Crystal record: SrVO2 (C2/m)

SrVO2 was modelled from CaVO2 (R-3m) by replacing Ca by Sr.

How was it computed?
PBEsol: plane-wave DFT (our DFT code), gave the structure
HSE06: hybrid DFT (our DFT code), relaxed for itself
PBEsol+U: plane-wave DFT (VASP; U = 4 eV on V d), at the PBEsol geometry

Computing times, on virtual CPUs of a shared AMD EPYC server
Method | k-points | One run
PBEsol (our DFT code) | 12×7×7 | 91 s on 1 CPU
PBEsol+U (VASP) | 12×7×7 | not given
r2SCAN (VASP) | 12×7×7 | not given
rMGGAC (VASP) | 12×7×7 | not given
HSE06 (our DFT code) | 11×7×7 | 39 s on 12 CPUs
PBEsol+DMFT (w2dynamics) | 12×12×12 | not given
One run is the wall time to compute the 8-atom cell from scratch, at fixed geometry with those k-points, plus any analysis of its bands, orbitals and charges, which differs between methods. DMFT's k-points and times are for primitive cells, which can have fewer atoms, and one run covers its bands and all the iterations of its loop.

Bulk SrVO2 was computed with one antiparallel order, which can lower its symmetry. At its relaxed geometry under PBEsol, the parallel order ends about 205 meV per magnetic atom higher, and no other order was tried.

Where are the atoms?
The crystal is monoclinic (C2/m). Its 8-atom cell in extended XYZ format, in Å:
8
Lattice="-1.6563 -2.8688 0 1.6384 -0.946 -5.2742 4.8527 -2.8017 -0.0264" pbc="T T T"
O 1.616 -0.933 -1.603
O 4.875 -2.814 -3.697
O 3.215 -3.768 -1.616
O 1.62 -2.848 -3.684
Sr 0 0 0
Sr 1.598 -2.835 -0.013
V -0.009 -1.907 -2.637
V 3.246 -1.874 -2.65

Sr has 6 O at 2.46 to 2.48 Å; V has 6 O at 2.15 to 2.16 Å.

What does the calculation predict?
Property | Method and value
Band gap (eV) | PBEsol gives 0.21, HSE06 gives 2.66, PBEsol+U gives 1.53
Formation energy (eV/atom) | PBEsol gives −2.175, HSE06 gives −2.534
Volume per atom (Å³) | PBEsol gives 12.22, HSE06 gives 12.86
Bulk modulus (GPa) | PBEsol gives 142
Harmonic-mean electron mass (m_e) | HSE06 gives 0.705
Shear modulus (GPa) | PBEsol gives 89

The PBEsol gap is so narrow that the bands may be crossed or inverted. Dynamical mean-field theory (PBEsol+DMFT in w2dynamics; U = 5.8 eV and J = 0.64 eV on V d; a static U of 8 eV on O p) describes the paramagnet at 600 K. Such results depend on U and J, and a gap is typically 0.6 eV off. The paramagnet is an insulator, whose states are 89% V d just below the gap and 53% just above. It has a gap of about 2.6 eV and unscreened d moments of up to 2.9 μB.

What is known of its stability?
At 0 K, PBEsol finds no imaginary vibration at the zone centre. The machine-learned potential PET-OMat-S relaxes the crystal into a higher symmetry, or very nearly so.